Cubic MgPtSi from first principles

This crystal was modelled from MgPtSn (F-43m) by replacing Sn by Si.

We optimised the atoms and lattice with plane-wave r2SCAN in our DFT code, keeping the symmetry. We then ran RPA@r2SCAN (VASP) on the result. For comparison we relaxed it with PBEsol (VASP) and PBEsol+SOC (our DFT code).

Computing times, on virtual CPUs of a shared AMD EPYC server
Method | k-points | One run
r2SCAN (our DFT code) | 10×10×10 | 21 s on 1 CPU
r2SCAN (VASP) | 10×10×10 | not given
PBEsol (VASP) | 10×10×10 | not given
PBEsol+SOC (our DFT code) | 10×10×10 | 20 s on 1 CPU
MS1 (VASP) | 10×10×10 | not given
r2SCAN+SOC (our DFT code) | 10×10×10 | 33 s on 1 CPU
HSE06 (our DFT code) | 8×8×8 | 34 s on 2 CPUs
HSE12 (our DFT code) | 8×8×8 | 31 s on 2 CPUs
G0W0@PBE (VASP) | 8×8×8 | not given
RPA@r2SCAN (VASP) | n/a | not given
One run is the wall time to compute the 3-atom cell from scratch, at fixed geometry with those k-points, plus any analysis of its bands, orbitals and charges, which differs between methods. G0W0@PBE (VASP) takes its exchange and screening from every second k-point along each axis. The RPA's time for a cell covers about twenty starts of its program, on the primitive cell and several k-meshes, which count as one run.

The RPA's numerical error is about 5 meV per atom in a crystal with a clear gap and 15 in one without, or at times three times that, so it doesn't resolve smaller differences. The Fermi velocity is from interpolated bands, which at times puts it 10 to 20% too low. The density of states is a broadened average over interpolated bands, and can be 20% or more from the value at the Fermi level itself.

The crystal is cubic (F-43m). Its primitive cell in POSCAR format:
MgPtSi
1.0
0 2.9646 2.9646
2.9646 0 2.9646
2.9646 2.9646 0
Mg Si Pt
1 1 1
Direct
0 0 0
0.5 0.5 0.5
0.75 0.75 0.75

At 0 K, r2SCAN finds no imaginary vibration at the zone centre.

Property | r2SCAN | PBEsol | PBEsol+SOC | RPA@r2SCAN
Formation energy (eV/atom) | −0.640 | −0.603 | −0.577 | −0.538
Volume per atom (Å³) | 17.37 | 17.27 | 17.20 | n/a
Bulk modulus (GPa) | n/a | 122 | 122 | n/a
Density of states at E_F (states/eV per atom) | 0.42 | 0.44 | 0.44 | n/a
Shear modulus (GPa) | n/a | 31 | 32 | n/a
Debye temperature from elasticity (K) | n/a | 258 | 259 | n/a
Highest phonon at Γ (cm⁻¹) | 308 | 309 | 311 | n/a
Mean Fermi velocity (10⁵ m/s) | 9.3 | 8.9 | 8.4 | n/a

It has no band gap in r2SCAN, and the states at the Fermi level are mainly Si p and Pt d. It has none in HSE06 or HSE12 either.

A sample of this composition has been made, with a cell that fits Pnma (Kudo et al., 2015).